Relaxed structures: TiTaIr2

One point defect at a time was put into TiTaIr2: Ti vacancy; Ir-on-Ti antisite. The perfect cell has 32 atoms. Its lattice was held, and the atoms relaxed.

TiTaIr2 (P4/mmm), relaxed in r2SCAN:
{"group": "P4/mmm", "cell": {"a": 2.915, "c": 7.214}, "sites": [["Ir", "2h", 0.5, 0.5, 0.227], ["Ta", "1b", 0, 0, 0.5], ["Ti", "1a", 0, 0, 0]]}

A neutral Ti vacancy in TiTaIr2 (P4/mmm), 32-atom cell, relaxed in r2SCAN:
{"group": "I4/mmm", "cell": {"a": 8.244, "c": 14.428}, "sites": [["Ir", "16n", 0, 0.2473, 0.1195], ["Ir", "16n", 0, 0.2489, 0.3893], ["Ta", "4d", 0, 0.5, 0.25], ["Ta", "4e", 0, 0, 0.2546], ["Ta", "8f", 0.25, 0.25, 0.25], ["Ti", "2b", 0, 0, 0.5], ["Ti", "4c", 0, 0.5, 0], ["Ti", "8h", 0.2335, 0.2335, 0]]}

A neutral Ti vacancy in TiTaIr2 (P4/mmm), 32-atom cell, relaxed in PBEsol:
{"group": "I4/mmm", "cell": {"a": 8.176, "c": 14.438}, "sites": [["Ir", "16n", 0, 0.2472, 0.12], ["Ir", "16n", 0, 0.249, 0.3888], ["Ta", "4d", 0, 0.5, 0.25], ["Ta", "4e", 0, 0, 0.255], ["Ta", "8f", 0.25, 0.25, 0.25], ["Ti", "2b", 0, 0, 0.5], ["Ti", "4c", 0, 0.5, 0], ["Ti", "8h", 0.2328, 0.2328, 0]]}

A neutral Ir-on-Ti antisite in TiTaIr2 (P4/mmm), 32-atom cell, relaxed in r2SCAN:
{"group": "I4/mmm", "cell": {"a": 8.244, "c": 14.428}, "sites": [["Ir", "2a", 0, 0, 0], ["Ir", "16n", 0, 0.2486, 0.1251], ["Ir", "16n", 0, 0.2501, 0.3902], ["Ta", "4d", 0, 0.5, 0.25], ["Ta", "4e", 0, 0, 0.2613], ["Ta", "8f", 0.25, 0.25, 0.25], ["Ti", "2b", 0, 0, 0.5], ["Ti", "4c", 0, 0.5, 0], ["Ti", "8h", 0.2298, 0.2298, 0]]}

A neutral Ir-on-Ti antisite in TiTaIr2 (P4/mmm), 32-atom cell, relaxed in PBEsol:
{"group": "I4/mmm", "cell": {"a": 8.176, "c": 14.438}, "sites": [["Ir", "2a", 0, 0, 0], ["Ir", "16n", 0, 0.2481, 0.1248], ["Ir", "16n", 0, 0.2504, 0.3895], ["Ta", "4d", 0, 0.5, 0.25], ["Ta", "4e", 0, 0, 0.2612], ["Ta", "8f", 0.25, 0.25, 0.25], ["Ti", "2b", 0, 0, 0.5], ["Ti", "4c", 0, 0.5, 0], ["Ti", "8h", 0.2305, 0.2305, 0]]}
